Monoclinic Ti2TaNbSe8 from first principles

This crystal was derived from V2TaNbO8 (C2/m; itself made from VNbO4 by substitution) by replacing O by Se, then replacing V by Ti.

How was it computed?
LDA: plane-wave DFT (VASP), gave the structure
SevenNet-0: machine-learned potential, relaxed for itself

Computing times, on virtual CPUs of a shared server
Method | k-points | One run
LDA (VASP) | 6×6×5 | 5.7 min on 2 CPUs
r2SCAN (VASP) | 6×6×5 | 2.6 min on 12 CPUs
SevenNet-0 | n/a | under 1 s on 1 CPU
One run is the wall time to compute the 12-atom cell from scratch, at fixed geometry with those k-points, plus any analysis of its bands, orbitals and charges, which differs between methods.

The density of states is a broadened average over interpolated bands, and can be 20% or more from the value at the Fermi level itself. The orbitals' densities at the program's own Fermi level add up to more than the LDA density of states. Two such values in three are over 10% too low, and some by half.

Where are the atoms?
data_Ti2TaNbSe8
_symmetry_space_group_name_H-M 'C2/m'
_symmetry_Int_Tables_number 12
_cell_length_a 11.218
_cell_length_b 6.834
_cell_length_c 6.432
_cell_angle_alpha 90
_cell_angle_beta 90.71
_cell_angle_gamma 90
loop_
_atom_site_label
_atom_site_fract_x
_atom_site_fract_y
_atom_site_fract_z
Se1 0.3851 0 0.1533
Se2 0.14 0.2504 0.3453
Se3 0.1146 0 0.849
Ti1 0.25 0.25 0
Nb1 0 0 0.5
Ta1 0 0.5 0.5

What does the calculation predict?
Method | Formation energy (eV/atom) | Volume per atom (Å³) | Bulk modulus (GPa) | Density of states within 0.4 eV of E_F (states/eV per atom)
LDA | −0.868 | 20.54 | n/a | 0.54
SevenNet-0 | −0.839 | 22.95 | 49 | n/a

It has no band gap in LDA, and the states at the Fermi level are mainly Ti d and Nb d.

What is known of its stability?
At 0 K, SevenNet-0 finds it unstable, with imaginary vibration at the zone centre (down to 40i cm⁻¹).